Relaxed structures: RhNi3

Films of RhNi3 with (111) faces were cut to different thicknesses. Each has the bulk's composition, and bare surfaces. The in-plane lattice was held at the bulk's, and all atoms relaxed.

RhNi3 (Pm-3m), spin-polarized, relaxed in rVV10:
{"group": "Pm-3m", "cell": {"a": 3.643}, "sites": [["Ni", "3c", 0, 0.5, 0.5], ["Rh", "1a", 0, 0, 0]]}

RhNi3 (Pm-3m), spin-polarized, relaxed in r2SCAN+rVV10 (doubtful):
{"group": "Pm-3m", "cell": {"a": 3.575}, "sites": [["Ni", "3c", 0, 0.5, 0.5], ["Rh", "1a", 0, 0, 0]]}

The (111) surface of RhNi3 (Pm-3m), 4.1 Å film, spin-polarized, relaxed in rVV10:
8
Lattice="5.152 0 0 -2.576 4.4618 0 0 0 15.0569" pbc="T T F"
Ni 0 1.475 6.516
Rh 2.576 1.487 6.485
Ni -1.299 3.724 6.516
Ni 1.299 3.724 6.516
Ni 1.277 0.737 8.541
Ni 3.875 0.737 8.541
Ni 2.576 2.987 8.541
Rh 0 2.975 8.572

The (111) surface of RhNi3 (Pm-3m), 4.1 Å film, spin-polarized, relaxed in r2SCAN+rVV10:
8
Lattice="5.0561 0 0 -2.5281 4.3787 0 0 0 15.0569" pbc="T T F"
Ni 0 1.437 6.544
Rh 2.528 1.46 6.509
Ni -1.284 3.66 6.544
Ni 1.284 3.66 6.544
Ni 1.244 0.718 8.513
Ni 3.812 0.718 8.513
Rh 0 2.919 8.548
Ni 2.528 2.942 8.513

The (111) surface of RhNi3 (Pm-3m), 6.2 Å film, spin-polarized, relaxed in rVV10:
12
Lattice="5.152 0 0 -2.576 4.4618 0 0 0 17.1138" pbc="T T F"
Rh 2.576 1.487 6.438
Ni 0 1.468 6.502
Ni -1.305 3.728 6.502
Ni 1.305 3.728 6.502
Ni 1.288 0.744 8.557
Ni 3.864 0.744 8.557
Rh 0 2.975 8.557
Ni 2.576 2.975 8.557
Ni 2.576 0.02 10.612
Ni 1.305 2.221 10.612
Ni 3.847 2.221 10.612
Rh 0 0 10.675

The (111) surface of RhNi3 (Pm-3m), 6.2 Å film, spin-polarized, relaxed in r2SCAN+rVV10 (doubtful):
12
Lattice="5.0561 0 0 -2.5281 4.3787 0 0 0 17.1138" pbc="T T F"
Ni 0 1.429 6.547
Rh 2.528 1.46 6.483
Ni -1.291 3.664 6.547
Ni 1.291 3.664 6.547
Ni 1.264 0.73 8.557
Ni 3.792 0.73 8.557
Rh 0 2.919 8.557
Ni 2.528 2.919 8.557
Rh 0 0 10.631
Ni 2.528 0.031 10.567
Ni 1.291 2.174 10.567
Ni 3.765 2.174 10.567

The (111) surface of RhNi3 (Pm-3m), 8.2 Å film, spin-polarized, relaxed in rVV10:
16
Lattice="5.152 0 0 -2.576 4.4618 0 0 0 19.1707" pbc="T T F"
Rh 2.576 1.487 6.407
Ni 0 1.461 6.475
Ni -1.311 3.731 6.475
Ni 1.311 3.731 6.475
Ni 1.294 0.747 8.539
Ni 3.858 0.747 8.539
Rh 0 2.975 8.518
Ni 2.576 2.968 8.539
Ni 2.576 0.007 10.631
Ni 1.294 2.227 10.631
Ni 3.858 2.227 10.631
Rh 0 0 10.653
Ni 0 1.514 12.695
Ni -1.265 3.705 12.695
Ni 1.265 3.705 12.695
Rh 2.576 1.487 12.764

The (111) surface of RhNi3 (Pm-3m), 8.2 Å film, spin-polarized, relaxed in r2SCAN+rVV10 (doubtful):
16
Lattice="5.0561 0 0 -2.5281 4.3787 0 0 0 19.1707" pbc="T T F"
Ni 0 1.43 6.544
Rh 2.528 1.46 6.477
Ni -1.289 3.664 6.544
Ni 1.289 3.664 6.544
Rh 0 2.919 8.536
Ni 1.266 0.731 8.563
Ni 3.79 0.731 8.563
Ni 2.528 2.917 8.563
Rh 0 0 10.634
Ni 2.528 0.002 10.607
Ni 1.266 2.188 10.607
Ni 3.79 2.188 10.607
Ni 0 1.489 12.626
Ni -1.239 3.634 12.626
Ni 1.239 3.634 12.626
Rh 2.528 1.46 12.693
